Relaxed structures: TiNbRu2

In TiNbRu2, one Ru atom in 16 was replaced by Fe or Ag. All runs used one cell of 32 atoms, in which the atoms and the lattice relaxed.

Fe substituting for Ru in TiNbRu2 (Fm-3m), 1 in 16, spin-polarized, relaxed in PBE (Quantum ESPRESSO):
{"group": "F-43m", "cell": {"a": 12.495}, "sites": [["Fe", "4d", 0.25, 0.25, 0.75], ["Nb", "16e", 0.1245, 0.1245, 0.1245], ["Nb", "16e", 0.1276, 0.1276, 0.6276], ["Ru", "4a", 0, 0, 0], ["Ru", "4b", 0, 0, 0.5], ["Ru", "4c", 0.25, 0.25, 0.25], ["Ru", "24f", 0, 0, 0.2502], ["Ru", "24g", 0.0019, 0.25, 0.25], ["Ti", "16e", 0.1241, 0.1241, 0.3759], ["Ti", "16e", 0.127, 0.127, 0.873]]}

Ag substituting for Ru in TiNbRu2 (Fm-3m), 1 in 16, relaxed in PBE (Quantum ESPRESSO):
{"group": "F-43m", "cell": {"a": 12.55}, "sites": [["Ag", "4d", 0.25, 0.25, 0.75], ["Nb", "16e", 0.1227, 0.1227, 0.6227], ["Nb", "16e", 0.1259, 0.1259, 0.1259], ["Ru", "4a", 0, 0, 0], ["Ru", "4b", 0, 0, 0.5], ["Ru", "4c", 0.25, 0.25, 0.25], ["Ru", "24f", 0, 0, 0.25], ["Ru", "24g", 0.0003, 0.25, 0.25], ["Ti", "16e", 0.1228, 0.1228, 0.8772], ["Ti", "16e", 0.126, 0.126, 0.374]]}
